Monoclinic RhAgTe4 from first principles

The starting structure is a calculated one from the Alexandria database (agm003277987).

r2SCAN: meta-GGA DFT (our DFT code), gave the structure
HSE06: hybrid DFT (our DFT code), at the r2SCAN geometry
PBEsol: plane-wave DFT (our DFT code), relaxed for itself
SevenNet-0: machine-learned potential, relaxed for itself

Computing times, on virtual CPUs of a shared Intel Xeon server
Method | k-points | One run
r2SCAN (our DFT code) | 7×9×5 | 1.9 min on 2 CPUs
r2SCAN (VASP) | 7×9×5 | not given
PBEsol (our DFT code) | 7×9×5 | 2 min on 1 CPU
MVS (VASP) | 7×9×5 | not given
r2SCAN+SOC (our DFT code) | 7×9×5 | 3.8 min on 4 CPUs
HSE06 (our DFT code) | 7×9×5 | 2.3 min on 8 CPUs
SevenNet-0 | n/a | under 1 s on 1 CPU
PBEsol+DMFT (w2dynamics) | 8×6×6 | not given
One run is the wall time to compute the 6-atom cell from scratch, at fixed geometry with those k-points, plus any analysis of its bands, orbitals and charges, which differs between methods. DMFT's k-points and times are for primitive cells, which can have fewer atoms, and one run covers its bands and all the iterations of its loop.

HSE06 tends to make a metal's bands too wide and its moments too large, so a GGA is often nearer to measurement. The density of states is a broadened average over interpolated bands, and can be 20% or more from the value at the Fermi level itself.

Monoclinic, P2/m (No. 10), with a = 5.298 Å, b = 4.086 Å, c = 7.514 Å, β = 91.0°
Rh 1f (0, 1/2, 1/2)
Ag 1a (0, 0, 0)
Te 2m (0.282, 0, 0.385), 2n (0.774, 1/2, 0.182)

Formation energy (eV/atom): r2SCAN gives −0.244, PBEsol gives −0.226, SevenNet-0 gives −0.246
Volume per atom (Å³): r2SCAN gives 27.11, PBEsol gives 25.19, SevenNet-0 gives 27.07
Bulk modulus (GPa): PBEsol gives 45
Density of states at E_F (states/eV per atom): r2SCAN gives 0.32, HSE06 gives 0.25, PBEsol gives 0.41
Shear modulus (GPa): PBEsol gives 26
Debye temperature from elasticity (K): PBEsol gives 204
Highest phonon at Γ (cm⁻¹): PBEsol gives 207, SevenNet-0 gives 164

It has no band gap in r2SCAN. It has none in HSE06 either. Dynamical mean-field theory (PBEsol+DMFT in w2dynamics; U = 4.5 eV and J = 0.67 eV on Rh d; a static U of 2 eV on Te p) describes the paramagnet at 600 K. Such results depend on U and J, and some true Mott insulators stay metals. The paramagnet is a Fermi liquid. It has a mass enhancement of 1.0 and no large unscreened d moment.

At 0 K, PBEsol finds no imaginary vibration at the zone centre, though SevenNet-0 finds almost no stiffness against one strain.